Relaxed structures: AlBiO3

Biaxial strain was applied to AlBiO3 in the (001) plane. Positive strain is tensile. Indices refer to the conventional cell of the ordered crystal (C2/m). The atoms and the rest of the lattice relaxed, so that the only stress is the imposed one.

AlBiO3 (C2/m), relaxed in r2SCAN (VASP):
{"group": "C2/m", "cell": {"a": 9.663, "b": 3.869, "c": 6.582, "beta": 99.21}, "sites": [["Al", "4i", 0.1403, 0.5, 0.9253], ["Bi", "4i", 0.1113, 0, 0.336], ["O", "4i", 0.062, 0.5, 0.1729], ["O", "4i", 0.1614, 0, 0.9722], ["O", "4i", 0.1703, 0.5, 0.6498]]}

AlBiO3 (C2/m), relaxed in AM05 (SIESTA):
{"group": "C2/m", "cell": {"a": 9.716, "b": 3.906, "c": 6.543, "beta": 99.53}, "sites": [["Al", "4i", 0.1403, 0.5, 0.9245], ["Bi", "4i", 0.1109, 0, 0.3411], ["O", "4i", 0.0625, 0.5, 0.1742], ["O", "4i", 0.1612, 0, 0.9691], ["O", "4i", 0.1659, 0.5, 0.6415]]}

AlBiO3 (C2/m), -2% biaxial strain in the (001) plane, relaxed in r2SCAN (VASP):
{"group": "C2/m", "cell": {"a": 9.47, "b": 3.792, "c": 6.747, "beta": 100.11}, "sites": [["Al", "4i", 0.1413, 0.5, 0.9257], ["Bi", "4i", 0.1082, 0, 0.3387], ["O", "4i", 0.0639, 0.5, 0.1711], ["O", "4i", 0.1593, 0, 0.9649], ["O", "4i", 0.1697, 0.5, 0.6524]]}

AlBiO3 (C2/m), -2% biaxial strain in the (001) plane, relaxed in PBEsol (VASP):
{"group": "C2/m", "cell": {"a": 9.517, "b": 3.791, "c": 6.669, "beta": 100.08}, "sites": [["Al", "4i", 0.1407, 0.5, 0.9246], ["Bi", "4i", 0.1091, 0, 0.3424], ["O", "4i", 0.0638, 0.5, 0.1729], ["O", "4i", 0.1595, 0, 0.9654], ["O", "4i", 0.1682, 0.5, 0.6465]]}

AlBiO3 (C2/m), -1% biaxial strain in the (001) plane, relaxed in r2SCAN (VASP):
{"group": "C2/m", "cell": {"a": 9.566, "b": 3.83, "c": 6.66, "beta": 99.63}, "sites": [["Al", "4i", 0.1408, 0.5, 0.9255], ["Bi", "4i", 0.1098, 0, 0.3372], ["O", "4i", 0.0629, 0.5, 0.172], ["O", "4i", 0.1604, 0, 0.9689], ["O", "4i", 0.1699, 0.5, 0.6511]]}

AlBiO3 (C2/m), -1% biaxial strain in the (001) plane, relaxed in PBEsol (VASP):
{"group": "C2/m", "cell": {"a": 9.614, "b": 3.829, "c": 6.586, "beta": 99.59}, "sites": [["Al", "4i", 0.1403, 0.5, 0.9245], ["Bi", "4i", 0.1107, 0, 0.3409], ["O", "4i", 0.0626, 0.5, 0.1739], ["O", "4i", 0.1606, 0, 0.9695], ["O", "4i", 0.1686, 0.5, 0.6455]]}

AlBiO3 (C2/m), +1% biaxial strain in the (001) plane, relaxed in r2SCAN (VASP):
{"group": "C2/m", "cell": {"a": 9.759, "b": 3.908, "c": 6.513, "beta": 98.84}, "sites": [["Al", "4i", 0.1398, 0.5, 0.925], ["Bi", "4i", 0.1127, 0, 0.3348], ["O", "4i", 0.0614, 0.5, 0.1738], ["O", "4i", 0.1624, 0, 0.9748], ["O", "4i", 0.1708, 0.5, 0.6487]]}

AlBiO3 (C2/m), +1% biaxial strain in the (001) plane, relaxed in PBEsol (VASP):
{"group": "C2/m", "cell": {"a": 9.808, "b": 3.907, "c": 6.446, "beta": 98.77}, "sites": [["Al", "4i", 0.1393, 0.5, 0.9241], ["Bi", "4i", 0.1134, 0, 0.3385], ["O", "4i", 0.0608, 0.5, 0.1759], ["O", "4i", 0.1627, 0, 0.9752], ["O", "4i", 0.1698, 0.5, 0.6434]]}

AlBiO3 (C2/m), +2% biaxial strain in the (001) plane, relaxed in r2SCAN (VASP):
{"group": "C2/m", "cell": {"a": 9.856, "b": 3.946, "c": 6.452, "beta": 98.52}, "sites": [["Al", "4i", 0.1393, 0.5, 0.9247], ["Bi", "4i", 0.114, 0, 0.3339], ["O", "4i", 0.0609, 0.5, 0.1747], ["O", "4i", 0.1634, 0, 0.9766], ["O", "4i", 0.1713, 0.5, 0.6476]]}

AlBiO3 (C2/m), +2% biaxial strain in the (001) plane, relaxed in PBEsol (VASP):
{"group": "C2/m", "cell": {"a": 9.905, "b": 3.945, "c": 6.385, "beta": 98.44}, "sites": [["Al", "4i", 0.1389, 0.5, 0.9238], ["Bi", "4i", 0.1147, 0, 0.3377], ["O", "4i", 0.0603, 0.5, 0.1769], ["O", "4i", 0.1636, 0, 0.9769], ["O", "4i", 0.1705, 0.5, 0.6425]]}

AlBiO3 (C2/m), +2% biaxial strain in the (001) plane, relaxed in AM05 (SIESTA):
{"group": "C2/m", "cell": {"a": 9.909, "b": 3.984, "c": 6.421, "beta": 98.81}, "sites": [["Al", "4i", 0.1395, 0.5, 0.9242], ["Bi", "4i", 0.1134, 0, 0.339], ["O", "4i", 0.061, 0.5, 0.1764], ["O", "4i", 0.1633, 0, 0.9734], ["O", "4i", 0.1674, 0.5, 0.6398]]}

AlBiO3 (C2/m), +2% biaxial strain in the (001) plane, other dimensions held, relaxed in r2SCAN (VASP):
{"group": "C2/m", "cell": {"a": 9.856, "b": 3.946, "c": 6.586, "beta": 99.38}, "sites": [["Al", "4i", 0.1396, 0.5, 0.9252], ["Bi", "4i", 0.1144, 0, 0.3299], ["O", "4i", 0.062, 0.5, 0.1724], ["O", "4i", 0.1627, 0, 0.9767], ["O", "4i", 0.1708, 0.5, 0.6525]]}

AlBiO3 (C2/m), +2% biaxial strain in the (001) plane, other dimensions held, relaxed in PBEsol (VASP):
{"group": "C2/m", "cell": {"a": 9.905, "b": 3.945, "c": 6.516, "beta": 99.32}, "sites": [["Al", "4i", 0.1392, 0.5, 0.9243], ["Bi", "4i", 0.115, 0, 0.334], ["O", "4i", 0.0615, 0.5, 0.1746], ["O", "4i", 0.1629, 0, 0.9772], ["O", "4i", 0.17, 0.5, 0.6469]]}
